Relaxed structures from a DFT study of interstitial Cu in MgAl2O4 (Fd-3m)

They can include metastable forms and reference structures, such as a clean host or a free molecule. Learned potentials proposed many of the starting structures, and made any amorphous part.

A periodic cell (Al24CuMg12O48, charge +1), relaxed in r2SCAN:
85
Lattice="-8.0847 -4.0424 4.0424 -4.0424 4.0424 8.0847 -4.0424 8.0847 -4.0424" pbc="T T T"
Al -4.053 6.049 -2.014
O -5.971 6.17 -1.902
O -10.016 3.933 -0.089
O -4.179 6.172 -0.103
O -5.965 7.991 -0.144
Al -1.999 2.018 -0.024
Al -8.108 4.039 0.02
Al -6.09 6.055 0.008
O -3.905 1.915 0.088
O -6.2 4.15 0.107
O -8.011 5.96 0.12
Mg -6.23 9.929 0.319
Cu -7.881 8.414 0.559
Mg -7.073 1.003 1.002
Mg -11.132 5.038 1.016
O -3.93 0.104 1.872
O -10.23 1.901 1.928
O -7.995 4.149 1.92
O -6.205 5.947 1.912
Al -2.013 -0.034 1.975
O -2.114 1.913 1.982
Al -4.064 2.037 1.954
Al -6.075 4.049 2.003
O -8.184 -0.126 2.109
O -5.95 2.138 2.102
O -12.246 3.919 2.136
O -4.158 3.94 2.098
Al -8.117 6.024 2.079
Al -10.106 8.093 2.055
O -10.061 6.163 2.164
O -8.263 7.88 2.281
Mg -5.081 -1.064 2.941
Mg -9.122 3.041 3.028
Mg -5.095 7.092 3.009
O -8.178 -1.908 3.924
O -9.973 -0.119 3.936
O -4.124 2.158 3.858
O -5.948 3.935 3.912
Al -8.058 0.017 3.985
Al -6.066 2.036 4.012
Al -12.123 4.005 4.045
Al -4.068 4.077 4.005
O -8.238 6.131 3.992
O -10.066 7.955 3.97
O -6.138 0.114 4.101
O -7.958 1.934 4.106
Al -10.129 6.066 4.06
Al -8.103 8.063 4.094
O -10.254 4.167 4.151
O -12.18 5.958 4.16
O -6.187 8.179 4.179
O -7.996 9.977 4.179
Mg -11.123 1.01 5.023
Mg -7.061 5.043 5.055
Mg -11.138 9.102 5.076
O -7.907 0.181 5.859
O -6.15 1.926 5.92
O -3.928 4.156 5.92
Al -8.059 2.058 6.018
O -12.027 4.154 5.954
O -10.258 5.955 5.953
O -7.987 8.182 5.982
O -9.983 2.113 6.147
Al -10.122 4.037 6.061
Al -12.125 6.069 6.132
Al -14.153 8.095 6.111
Al -6.067 8.081 6.063
O -8.201 3.938 6.16
O -14.03 6.196 6.212
O -5.939 6.169 6.162
O -12.249 7.987 6.199
Mg -8.951 -0.884 6.889
Mg -5.011 3.007 7.048
Mg -9.118 7.068 7.077
O -8.195 2.111 7.945
Al -10.099 2.017 8.042
O -9.99 3.93 7.959
O -12.25 6.172 8.006
O -11.999 1.903 8.145
Al -8.076 4.036 8.058
Al -14.177 6.042 8.09
O -10.201 -0.03 8.164
O -6.15 4.157 8.174
O -10.218 1.875 9.929
Al -12.132 2.014 10.076

A periodic cell (Al24CuMg12O48, charge +3, atomic moments summing to 1.9 μB), relaxed in r2SCAN:
85
Lattice="-8.0847 -4.0424 4.0424 -4.0424 4.0424 8.0847 -4.0424 8.0847 -4.0424" pbc="T T T"
Al -4.009 5.99 -2.073
O -5.895 6.199 -1.974
Al -6.063 8.065 -2.014
O -9.845 3.826 -0.16
O -4.147 6.252 -0.241
O -5.918 7.979 -0.137
Al -2.022 2.018 -0.006
Al -7.977 4.001 -0.009
Al -6.038 6.079 -0.038
O -6.078 4.169 0.122
O -7.928 5.938 0.121
O -3.89 1.932 0.177
Mg -10.906 4.917 0.792
Mg -7.012 9.104 0.998
Mg -7.022 0.995 1.055
O -3.892 0.153 1.949
O -10.181 1.906 1.927
O -7.918 4.164 1.912
O -6.059 5.954 1.894
Al -10.064 0 2.038
O -2.008 1.969 1.96
Al -6.006 4.061 2.036
Al -7.937 6.051 2.012
Al -10.018 8.116 2.046
Al -4.065 2.018 2.073
O -12.196 4.158 2.113
O -10.142 6.166 2.138
O -8.148 7.927 2.109
O -8.162 -0.117 2.198
O -5.918 2.167 2.161
O -3.97 3.947 2.168
Cu -12.192 6.184 2.267
Mg -9.028 3.03 3.034
Mg -4.992 -0.985 3.078
Mg -4.989 7.079 3.061
O -5.9 3.958 3.948
O -8.146 6.14 3.888
O -9.918 7.951 3.929
Al -8.025 0.046 4.041
O -4.127 2.153 3.97
Al -8.023 8.062 4.038
O -8.162 -1.89 4.11
O -9.963 -0.094 4.068
Al -6.024 2.043 4.08
Al -12.09 4.034 4.07
O -11.934 5.926 4.126
Al -10.006 6.04 4.092
O -6.143 0.125 4.196
O -7.939 1.913 4.22
O -10.166 4.117 4.169
Al -4.03 4.061 4.152
O -6.126 8.166 4.175
O -7.907 9.99 4.155
Mg -11.226 1.16 4.907
Mg -11.081 9.063 5.019
Mg -7.026 5.07 5.076
O -11.965 4.128 5.941
O -7.971 0.033 6.01
O -6.158 1.906 6.004
O -3.892 4.169 6.048
O -10.174 5.937 5.952
O -7.923 8.156 5.967
Al -8.027 2.095 6.112
Al -10.073 4.04 6.08
Al -12.078 6.06 6.09
Al -14.056 8.043 6.059
O -9.962 1.997 6.205
O -8.176 3.951 6.196
O -13.96 6.129 6.169
O -5.898 6.185 6.237
O -12.143 7.947 6.173
Mg -9.912 -0.139 6.451
Mg -5.028 3.026 7.122
Mg -9.063 7.048 7.086
O -8.166 2.154 8.002
O -9.967 3.924 7.987
O -12.143 6.126 7.984
Al -8.058 4.057 8.115
Al -14.057 6.006 8.072
Al -10.073 2.058 8.193
O -6.147 4.182 8.226
O -10.203 0.149 8.277
O -11.982 1.93 8.259
O -10.182 1.923 10.091
Al -12.079 2.022 10.133

A periodic cell (Al24CuMg12O48, charge -1), relaxed in r2SCAN:
85
Lattice="-8.0847 -4.0424 4.0424 -4.0424 4.0424 8.0847 -4.0424 8.0847 -4.0424" pbc="T T T"
Al -4.014 6.062 -2.085
O -5.921 6.158 -1.988
O -4.113 6.163 -0.179
O -5.884 7.939 -0.214
Al -2.042 1.947 -0.117
O -9.953 3.968 -0.109
Al -6.037 6.072 -0.075
O -3.932 1.897 0.049
Al -8.048 4.068 -0.028
O -6.137 4.174 0.05
O -7.947 5.962 0.104
Mg -11.112 5.121 0.94
Mg -7.085 1.032 1.012
Mg -6.783 9.114 0.965
O -2.017 1.82 1.694
O -6.11 5.96 1.842
Al -1.976 -0.028 1.905
O -3.913 0.131 1.891
O -10.185 1.919 1.882
O -7.911 4.141 1.901
Al -5.971 4.105 1.927
Al -3.903 2.034 1.987
Al -8.04 6.058 2.015
O -8.194 -0.093 2.142
O -5.898 2.177 2.059
O -12.176 3.914 2.058
O -4.116 3.975 2.053
O -9.981 6.069 2.225
O -7.943 7.91 2.167
Mg -9.102 3.047 3
Mg -5.045 7.066 3.015
Mg -5.058 -0.911 3.114
O -3.308 2.352 3.681
O -8.297 -2.005 3.847
Al -6.236 2.219 3.844
O -5.895 4.007 3.848
O -10.045 -0.13 3.863
O -8.137 6.121 3.934
Al -12.1 4.031 3.979
Al -3.911 4.042 4.023
O -9.975 7.821 4.006
Al -8.044 8.059 4.016
Al -8.193 -0.105 4.073
O -12.029 5.943 4.133
Al -10.049 5.98 4.087
O -6.112 8.214 4.144
O -7.94 9.98 4.109
O -7.996 1.881 4.181
O -10.209 4.111 4.167
O -6.444 -0.392 4.384
Mg -11.102 9.138 4.921
Mg -11.081 1.03 5.003
Cu -4.971 1.015 5.114
Mg -7.058 5.006 5.051
O -12.048 4.167 5.921
O -3.907 4.156 5.928
O -7.949 8.192 5.908
O -8.297 0.02 6.011
O -10.204 5.917 5.958
Al -10.139 4.028 6.077
Al -12.093 6.104 6.05
O -5.967 6.18 6.092
Al -8.205 1.967 6.166
O -10.063 2.161 6.192
O -8.221 3.899 6.152
O -13.961 6.243 6.192
O -12.171 8.021 6.163
Al -6.499 -0.222 6.258
O -6.478 1.634 6.533
Mg -5.065 2.924 6.949
Mg -9.075 7.082 7.026
Mg -9.406 -1.137 7.176
O -10.04 3.99 7.963
O -12.197 6.207 7.971
O -8.323 2.21 8.073
Al -8.105 4.045 8.075
O -6.206 4.075 8.075
Al -14.118 6.088 8.065
O -12.014 1.94 8.2
Al -10.138 2.106 8.16
O -10.106 0.291 8.272
Al -10.058 0.082 10.12
Al -12.132 2.014 10.093
O -10.242 1.998 10.07
Al -14.134 4.046 10.065

A periodic cell (Al24CuMg12O48, atomic moments summing to 0.7 μB), relaxed in r2SCAN:
85
Lattice="-8.0847 -4.0424 4.0424 -4.0424 4.0424 8.0847 -4.0424 8.0847 -4.0424" pbc="T T T"
Al -4.023 6.041 -2.08
O -5.916 6.129 -1.974
O -4.096 6.141 -0.17
O -5.854 7.886 -0.228
Al -2.059 1.956 -0.061
O -9.942 3.973 -0.074
Al -8.038 4.057 0.007
Al -6.004 6.019 -0.046
O -3.958 1.878 0.103
O -6.125 4.126 0.101
O -7.917 5.953 0.113
Mg -7.083 1.004 1.048
Mg -11.125 5.088 0.964
Mg -6.495 9.028 1.064
O -2.07 1.834 1.79
Al -1.992 -0.052 1.938
O -3.921 0.077 1.902
O -10.214 1.903 1.886
O -7.919 4.151 1.927
O -6.065 5.889 1.886
Al -3.962 1.977 2.044
Al -5.991 4.022 2.009
Al -7.996 6.067 2.011
O -8.249 -0.12 2.118
O -12.185 3.904 2.059
O -4.113 3.891 2.138
O -9.979 6.209 2.103
O -5.925 2.098 2.183
O -7.745 7.898 2.164
Mg -9.159 3.08 2.967
Mg -5.031 7.05 3.041
Mg -5.055 -0.981 3.087
O -8.265 -1.95 3.897
O -10.09 -0.156 3.884
O -3.526 2.182 3.858
O -8.188 6.155 3.916
O -9.986 7.978 3.859
Al -8.247 -0.051 4.018
Al -6.357 2.054 3.999
O -5.921 3.868 3.95
Al -12.079 4.017 3.962
Al -10.088 6.068 4.022
Al -8.019 8.082 3.99
O -6.422 0.008 4.12
O -8.158 1.906 4.138
Al -3.959 3.995 4.066
O -10.228 4.176 4.132
O -12.04 5.968 4.124
O -7.942 9.986 4.103
O -6.1 8.209 4.162
Mg -11.133 0.988 5.041
Cu -4.642 1.022 5.017
Mg -7.091 5.008 5.036
Mg -11.123 9.118 4.99
O -12.08 4.191 5.914
O -10.217 5.972 5.924
O -7.974 8.174 5.889
O -8.196 0.084 5.956
O -6.436 1.928 6.033
O -3.906 4.141 5.968
Al -6.082 8.062 6.025
Al -6.381 -0.051 6.088
Al -8.258 2.032 6.084
Al -10.16 4.066 6.062
Al -12.071 6.132 6.077
O -5.986 6.139 6.133
Al -14.107 8.149 6.098
O -10.106 2.167 6.185
O -8.279 3.946 6.152
O -13.931 6.279 6.242
O -12.174 8.028 6.189
Mg -5.069 2.972 7.005
Mg -9.065 7.063 7.046
Mg -9.276 -1.074 7.113
O -8.272 2.156 7.983
O -10.048 3.954 7.971
O -12.177 6.204 7.998
Al -10.146 2.059 8.128
Al -8.119 4.034 8.074
O -6.208 4.085 8.124
Al -14.103 6.087 8.097
O -10.146 0.209 8.249
O -12.031 1.886 8.215
O -10.238 1.958 10.044
Al -12.151 2.004 10.104

A periodic cell (Al24CuMg12O48, charge +2, atomic moments summing to 1 μB), relaxed in r2SCAN:
85
Lattice="-8.0847 -4.0424 4.0424 -4.0424 4.0424 8.0847 -4.0424 8.0847 -4.0424" pbc="T T T"
Al -4.008 6.051 -2.074
O -5.903 6.206 -1.974
O -4.162 6.271 -0.234
O -9.86 3.856 -0.146
O -5.924 7.997 -0.139
Al -2.04 2.009 -0.002
Al -7.976 4.014 -0.006
Al -6.046 6.092 -0.035
O -3.931 1.909 0.129
O -6.072 4.176 0.118
O -7.918 5.94 0.11
Mg -10.89 4.98 0.868
Mg -7.022 0.993 1.046
Mg -7.005 9.125 0.998
O -3.922 0.123 1.927
O -10.173 1.926 1.935
O -2.141 1.95 1.917
O -7.899 4.153 1.91
O -6.077 5.96 1.894
Al -10.064 0.015 2.048
Al -2.032 -0.001 2.02
Al -4.059 2.005 2.046
Al -6.005 4.066 2.033
Al -7.991 6.059 2.02
Al -9.993 8.083 2.047
O -12.204 4.141 2.115
O -9.925 6.151 2.124
O -8.107 7.969 2.131
O -8.162 -0.111 2.198
O -5.92 2.16 2.156
O -3.993 3.959 2.16
Cu -12.265 6.204 2.349
Mg -9.008 3.03 3.039
Mg -4.997 -1.003 3.071
Mg -5.004 7.08 3.06
O -8.106 6.16 3.932
O -9.903 7.952 3.936
O -4.133 2.15 3.96
O -5.909 3.948 3.95
Al -8.005 8.075 4.046
O -8.169 -1.901 4.066
O -9.97 -0.095 4.073
Al -8.021 0.016 4.055
Al -6.022 2.029 4.078
Al -12.088 4.059 4.063
Al -4.039 4.057 4.144
Al -9.984 6.036 4.075
O -6.133 0.11 4.194
O -7.935 1.893 4.216
O -10.155 4.106 4.17
O -11.894 5.94 4.169
O -6.109 8.188 4.19
O -7.898 10.006 4.155
Mg -11.239 1.166 4.899
Mg -11.075 9.061 5.017
Mg -7.024 5.056 5.094
O -11.965 4.123 5.946
O -7.951 0.028 6.021
O -6.147 1.891 6.001
O -3.897 4.158 6.035
O -10.153 5.924 5.959
O -7.917 8.195 5.976
Al -8.024 2.049 6.113
Al -10.071 4.026 6.073
Al -12.061 6.067 6.079
Al -14.063 8.049 6.065
O -9.97 1.977 6.202
O -8.176 3.915 6.187
O -13.953 6.143 6.177
O -5.911 6.194 6.233
O -12.144 7.959 6.18
Mg -9.919 -0.179 6.434
Mg -5.026 3.022 7.12
Mg -9.063 7.066 7.065
O -8.176 2.134 8.001
O -9.981 3.906 7.976
O -12.141 6.141 7.983
Al -8.071 4.041 8.103
Al -14.054 6.029 8.081
Al -10.085 2.042 8.181
O -6.162 4.167 8.207
O -10.21 0.134 8.27
O -11.997 1.926 8.261
O -10.187 1.912 10.079
Al -12.088 2.016 10.152

A periodic cell (Al24CuMg12O48, charge +3, atomic moments summing to 1.9 μB), relaxed in r2SCAN:
85
Lattice="-8.0847 -4.0424 4.0424 -4.0424 4.0424 8.0847 -4.0424 8.0847 -4.0424" pbc="T T T"
Al -4.023 6.044 -2.097
O -5.872 6.184 -1.942
O -5.871 7.965 -0.151
Al -7.978 4.042 -0.08
O -4.005 6.174 -0.149
Al -2.025 2.012 -0.048
O -9.902 3.909 -0.046
Al -5.996 6.041 -0.022
O -3.886 1.93 0.147
O -6.097 4.132 0.105
O -7.877 5.956 0.069
Mg -7.07 1.024 1.006
Mg -7.028 9.082 0.987
Mg -11.828 5.823 1.59
O -8.004 4.17 1.843
O -3.899 0.112 1.918
O -1.95 1.898 1.898
O -10.159 2.05 1.877
Cu -9.957 4.034 1.911
O -6.097 5.917 1.89
Al -2.042 -0.023 2.001
Al -6.053 3.985 2.046
Al -7.977 6.083 1.978
Al -10.026 8.138 2.001
O -8.19 -0.101 2.1
Al -4.06 1.989 2.051
O -5.951 2.101 2.144
O -12.048 3.944 2.098
O -9.937 6.031 2.101
O -8.152 7.948 2.094
O -4.16 3.855 2.192
Mg -5.023 -1.034 3.048
Mg -5.002 7.084 3.009
Mg -9.674 2.246 3.781
O -8.236 -1.863 3.868
O -9.975 0.062 3.889
O -4.118 2.106 3.947
O -5.945 3.904 3.942
O -8.128 6.184 3.893
O -9.944 7.952 3.886
Al -8.007 -0.004 3.987
Al -6.031 2.012 4.049
Al -12.107 4.042 4.047
O -10.156 4.137 3.986
O -11.951 5.949 4.042
Al -10.003 6.081 4.05
Al -8.024 8.084 4.006
Al -4.06 4.035 4.081
O -6.111 8.213 4.134
O -7.911 9.984 4.114
O -6.121 0.091 4.166
O -7.895 1.854 4.216
Mg -7.068 5.021 5.024
Mg -11.063 9.106 5.014
Mg -11.24 0.893 5.154
O -11.946 4.158 5.897
O -10.158 5.937 5.899
O -7.905 8.215 5.926
O -7.907 -0.073 5.953
O -6.139 1.9 5.993
O -9.958 2.135 6.01
O -3.916 4.17 5.966
Al -12.081 6.082 6.024
Al -6.022 8.02 6.005
Al -8.011 2.024 6.091
Al -10.059 4.06 6.114
O -13.995 6.207 6.125
O -12.209 7.991 6.125
O -8.179 3.937 6.184
O -5.97 6.175 6.162
Mg -9.028 7.058 7.046
Mg -5.001 3.056 7.089
Mg -9.167 -0.907 7.218
O -12.171 6.169 7.904
O -8.207 2.101 7.951
O -9.979 3.921 7.968
Al -14.08 6.037 8.003
Al -10.11 2.043 8.122
Al -8.06 4.037 8.086
O -10.254 0.176 8.219
O -12.008 1.923 8.182
O -6.16 4.14 8.203
O -10.204 1.931 10.011
Al -10.107 0.047 10.114
Al -12.108 2.02 10.094

A periodic cell (Al24CuMg12O48, charge +1), relaxed in r2SCAN:
85
Lattice="-8.0847 -4.0424 4.0424 -4.0424 4.0424 8.0847 -4.0424 8.0847 -4.0424" pbc="T T T"
Al -4.038 6.014 -1.976
Al -6.018 8.061 -2.008
O -5.932 6.143 -1.892
O -9.993 4.071 -0.086
O -4.14 6.145 -0.065
O -5.945 7.969 -0.084
Al -1.946 2.029 -0.014
Al -8.012 4.018 0.026
Al -6.056 6.068 0.009
O -3.843 1.962 0.069
O -6.134 4.143 0.123
O -7.93 5.923 0.157
Mg -7.06 1.046 0.979
Mg -7.079 9.083 1.006
Mg -11.285 4.931 1.169
O -3.752 0.168 1.754
O -10.201 1.927 1.919
O -2.015 1.932 1.889
O -7.93 4.143 1.938
O -6.137 5.96 1.935
Al -10.069 0.012 2.014
Al -3.931 2.094 1.979
Al -6.012 4.065 2.023
O -9.991 6.164 2.023
O -8.158 -0.082 2.128
O -5.902 2.163 2.112
O -4.093 3.962 2.127
Al -8.02 6.057 2.058
Al -10.093 8.124 2.071
O -12.261 3.841 2.23
O -8.192 7.975 2.153
Cu -5.28 -0.051 2.628
Mg -9.071 3.043 3.043
Mg -5.021 7.088 3.038
Mg -5.742 -1.899 3.844
O -8.034 -1.896 3.925
O -9.939 -0.105 3.933
O -4.097 2.163 3.91
O -5.897 3.97 3.931
O -8.202 6.173 3.931
O -10 7.967 3.941
Al -3.985 4.077 4.027
Al -8.087 0.053 4.053
O -7.922 1.942 4.145
Al -6.017 2.093 4.053
Al -12.129 4.014 4.102
O -10.208 4.162 4.149
O -12 5.946 4.148
Al -10.1 6.062 4.057
Al -8.069 8.091 4.053
O -6.207 0.087 4.21
O -6.156 8.2 4.153
O -7.954 10.009 4.174
Mg -7.024 5.092 5.041
Mg -11.054 1.027 5.06
Mg -11.129 9.123 5.078
O -6.123 1.93 5.941
O -3.889 4.173 5.931
O -7.952 0.147 5.963
O -11.992 4.173 5.979
O -10.203 5.969 5.961
O -7.938 8.18 5.954
Al -8.046 2.052 6.057
O -8.144 3.965 6.141
Al -10.07 4.066 6.063
Al -12.115 6.072 6.066
O -9.949 2.167 6.168
O -14.046 6.192 6.194
O -5.882 6.191 6.17
O -12.226 7.968 6.191
Mg -4.99 3.034 7.045
Mg -9.049 -0.978 7.089
Mg -9.067 7.081 7.072
O -8.134 2.168 7.948
O -9.933 3.978 7.965
Al -7.99 4.082 8.014
O -12.258 6.197 7.987
Al -10.038 2.068 8.088
Al -14.148 6.068 8.097
O -10.163 0.145 8.187
O -11.956 1.944 8.179
O -6.046 4.188 8.159
O -10.176 1.929 10.002
Al -10.08 -0.011 10.067
Al -12.089 2.044 10.061

A periodic cell (Al24CuMg12O48, charge +1), relaxed in r2SCAN:
85
Lattice="-8.0847 -4.0424 4.0424 -4.0424 4.0424 8.0847 -4.0424 8.0847 -4.0424" pbc="T T T"
Al -4.126 6.139 -2.113
O -6.016 6.232 -1.95
O -4.339 6.337 -0.164
O -10.016 3.937 -0.138
O -6.015 8.074 -0.133
Al -2.028 1.994 -0.035
Al -8.113 4.056 -0.011
Al -6.151 6.114 -0.014
O -3.936 1.933 0.112
O -6.215 4.188 0.09
O -8.027 5.974 0.097
Mg -7.101 1.031 0.99
Mg -11.107 5.059 0.985
Mg -7.134 9.119 1.028
O -3.952 0.158 1.914
O -10.247 1.929 1.867
O -2.152 2.062 1.923
O -8.01 4.167 1.897
O -6.229 5.977 1.894
Al -2.056 0.048 2.032
Al -4.121 2.027 2.024
Al -6.092 4.075 2
Al -8.121 6.071 2.017
O -8.212 -0.106 2.106
O -6.003 2.144 2.129
O -12.28 4.013 2.107
O -10.039 6.18 2.147
O -8.24 7.981 2.126
O -4.199 3.926 2.164
Mg -5.077 -0.992 3.011
Mg -9.106 3.03 3.02
Mg -5.052 7.04 2.991
O -8.193 -1.924 3.9
O -4.216 2.136 3.945
O -6.01 3.941 3.939
O -8.21 6.189 3.925
O -10.03 7.975 3.935
O -9.923 -0.174 3.973
Al -8.054 -0.015 4.009
Al -6.109 2.029 4.042
Al -8.111 8.097 4.013
Cu -11.091 1.186 4.068
Al -4.13 4.041 4.067
Al -12.148 4.075 4.067
Al -10.075 6.049 4.08
O -6.188 8.203 4.098
O -8.004 10.018 4.108
O -6.205 0.096 4.168
O -7.998 1.893 4.155
O -10.211 4.135 4.165
O -11.941 5.908 4.245
Mg -7.119 5.069 5.048
Mg -11.137 9.105 5.051
O -3.935 4.141 5.931
O -7.994 8.225 5.912
O -8.101 0.095 5.974
Mg -10.393 0.229 5.971
O -6.216 1.894 5.965
O -12.014 4.153 5.983
O -10.188 5.949 5.992
Al -6.064 8.077 5.959
Al -6.091 -0.007 6.08
Al -8.089 2.053 6.076
Al -10.121 4.03 6.067
Al -12.104 6.054 6.11
O -14.043 6.184 6.14
O -12.253 7.973 6.15
O -9.987 2.127 6.21
O -8.2 3.937 6.183
O -5.974 6.186 6.154
Mg -5.096 3.053 7.055
Mg -9.092 7.122 7.09
Mg -8.943 -1.179 7.215
O -8.202 2.157 7.992
O -10.006 3.947 7.99
Al -14.168 6.078 8.044
O -12.261 6.189 7.974
O -10.223 0.093 8.068
Al -10.113 2.072 8.11
Al -8.104 4.066 8.085
O -12.029 1.904 8.201
O -6.184 4.187 8.208
O -10.22 1.892 9.975
Al -10.108 -0.01 10.091
Al -12.137 2.017 10.091

A periodic cell (Al24CuMg12O48, charge -1), relaxed in r2SCAN:
85
Lattice="-8.0847 -4.0424 4.0424 -4.0424 4.0424 8.0847 -4.0424 8.0847 -4.0424" pbc="T T T"
Al -4.029 6.049 -2.088
O -5.916 6.119 -1.984
O -4.094 6.146 -0.178
O -5.851 7.866 -0.248
Al -2.087 1.933 -0.069
O -9.935 4.007 -0.045
Al -8.032 4.075 0.027
Al -5.997 6.007 -0.041
O -3.978 1.872 0.116
O -6.12 4.111 0.109
O -7.902 5.961 0.126
Mg -11.134 5.136 0.973
Mg -7.108 1.021 1.106
Mg -6.365 9.037 1.073
O -2.061 1.807 1.759
Al -1.999 -0.064 1.922
O -3.927 0.07 1.914
O -10.223 1.93 1.909
O -7.911 4.154 1.945
O -6.016 5.834 1.886
O -12.185 3.911 2.047
Al -5.985 3.985 2.047
Al -7.962 6.082 2.02
O -8.296 -0.118 2.135
Al -3.944 1.959 2.088
O -9.956 6.237 2.104
O -5.908 2.079 2.231
O -4.104 3.866 2.167
O -7.523 7.862 2.199
Mg -9.154 3.094 2.991
Mg -5.084 7.064 3.05
Mg -5.077 -0.925 3.156
O -3.327 2.21 3.85
O -9.971 8 3.848
O -8.316 -1.963 3.897
O -10.141 -0.156 3.894
Al -12.084 4.025 3.939
O -8.188 6.16 3.926
Al -8.31 -0.047 4.045
O -5.906 3.846 3.983
Al -10.099 6.104 4.003
Al -7.995 8.098 3.974
O -6.544 -0.033 4.109
Al -6.312 1.978 4.113
Al -3.945 3.974 4.099
O -10.25 4.2 4.134
O -12.075 5.984 4.127
O -7.935 10.002 4.106
O -8.184 1.912 4.156
O -6.077 8.245 4.21
Mg -7.108 4.976 5.043
Mg -11.142 9.14 4.956
Mg -11.175 0.989 5.061
Cu -4.52 1.02 5.063
O -12.133 4.222 5.909
O -10.244 5.998 5.918
O -7.983 8.184 5.889
Al -6.357 0.034 6.035
O -8.243 0.086 5.984
O -3.907 4.155 5.992
Al -6.104 8.072 6.041
Al -8.339 2.037 6.098
O -6.58 1.988 6.096
Al -10.205 4.095 6.075
O -6.026 6.139 6.135
Al -12.078 6.177 6.091
O -10.173 2.195 6.195
O -8.348 3.98 6.167
O -12.17 8.063 6.202
O -13.928 6.324 6.275
Mg -5.093 2.925 6.958
Mg -9.066 7.059 7.042
Mg -9.361 -1.073 7.134
O -8.337 2.186 8.013
O -10.102 3.988 7.986
O -12.173 6.227 8.02
Al -8.153 4.04 8.083
O -6.235 4.059 8.107
Al -14.101 6.114 8.121
O -12.061 1.902 8.235
Al -10.188 2.099 8.163
O -10.143 0.268 8.287
Al -12.181 2.015 10.122
O -10.262 1.998 10.085
Al -10.069 0.106 10.169
